Relaxed structures: InGaS3

Biaxial strain was applied to InGaS3 in the (0001) plane. Positive strain is tensile. The atoms and the rest of the lattice relaxed, so that the only stress is the imposed one.

InGaS3 (R3c), relaxed in r2SCAN:
{"group": "R3c", "cell": {"a": 6.386, "c": 17.16}, "sites": [["Ga", "6a", 0, 0, 0.3561], ["In", "6a", 0, 0, 0.1421], ["S", "18b", 0.0456, 0.3545, 0.4173]]}

InGaS3 (R3c), -3% biaxial strain in the (0001) plane, relaxed in r2SCAN:
{"group": "R3c", "cell": {"a": 6.195, "c": 17.543}, "sites": [["Ga", "6a", 0, 0, 0.1473], ["In", "6a", 0, 0, 0.3559], ["S", "18b", 0.0196, 0.3785, 0.9156]]}

InGaS3 (R3c), -3% biaxial strain in the (0001) plane, relaxed in PBEsol:
{"group": "R3c", "cell": {"a": 6.166, "c": 17.444}, "sites": [["Ga", "6a", 0, 0, 0.3521], ["In", "6a", 0, 0, 0.1431], ["S", "18b", 0.0482, 0.3547, 0.4183]]}

InGaS3 (R3c), -1.5% biaxial strain in the (0001) plane, relaxed in r2SCAN:
{"group": "R3c", "cell": {"a": 6.29, "c": 17.347}, "sites": [["Ga", "6a", 0, 0, 0.3545], ["In", "6a", 0, 0, 0.143], ["S", "18b", 0.0456, 0.3539, 0.4175]]}

InGaS3 (R3c), -1.5% biaxial strain in the (0001) plane, relaxed in PBEsol:
{"group": "R3c", "cell": {"a": 6.261, "c": 17.228}, "sites": [["Ga", "6a", 0, 0, 0.3536], ["In", "6a", 0, 0, 0.1419], ["S", "18b", 0.0485, 0.3558, 0.4182]]}

InGaS3 (R3c), +1.5% biaxial strain in the (0001) plane, relaxed in r2SCAN:
{"group": "R3c", "cell": {"a": 6.482, "c": 16.981}, "sites": [["Ga", "6a", 0, 0, 0.3575], ["In", "6a", 0, 0, 0.1415], ["S", "18b", 0.0452, 0.3545, 0.417]]}

InGaS3 (R3c), +1.5% biaxial strain in the (0001) plane, relaxed in PBEsol:
{"group": "R3c", "cell": {"a": 6.452, "c": 16.819}, "sites": [["Ga", "6a", 0, 0, 0.1443], ["In", "6a", 0, 0, 0.3594], ["S", "18b", 0.0232, 0.3813, 0.9154]]}

InGaS3 (R3c), +3% biaxial strain in the (0001) plane, relaxed in r2SCAN:
{"group": "R3c", "cell": {"a": 6.578, "c": 16.81}, "sites": [["Ga", "6a", 0, 0, 0.141], ["In", "6a", 0, 0, 0.3588], ["S", "18b", 0.0209, 0.3779, 0.9167]]}

InGaS3 (R3c), +3% biaxial strain in the (0001) plane, relaxed in PBEsol:
{"group": "R3c", "cell": {"a": 6.547, "c": 16.622}, "sites": [["Ga", "6a", 0, 0, 0.3564], ["In", "6a", 0, 0, 0.1402], ["S", "18b", 0.0472, 0.3564, 0.4178]]}

InGaS3 (R3c), +3% biaxial strain in the (0001) plane, other dimensions held, relaxed in r2SCAN:
{"group": "R3c", "cell": {"a": 6.578, "c": 17.158}, "sites": [["Ga", "6a", 0, 0, 0.1379], ["In", "6a", 0, 0, 0.358], ["S", "18b", 0.0207, 0.3769, 0.918]]}

InGaS3 (R3c), +3% biaxial strain in the (0001) plane, other dimensions held, relaxed in PBEsol:
{"group": "R3c", "cell": {"a": 6.547, "c": 17.021}, "sites": [["Ga", "6a", 0, 0, 0.3569], ["In", "6a", 0, 0, 0.1416], ["S", "18b", 0.047, 0.3567, 0.4172]]}
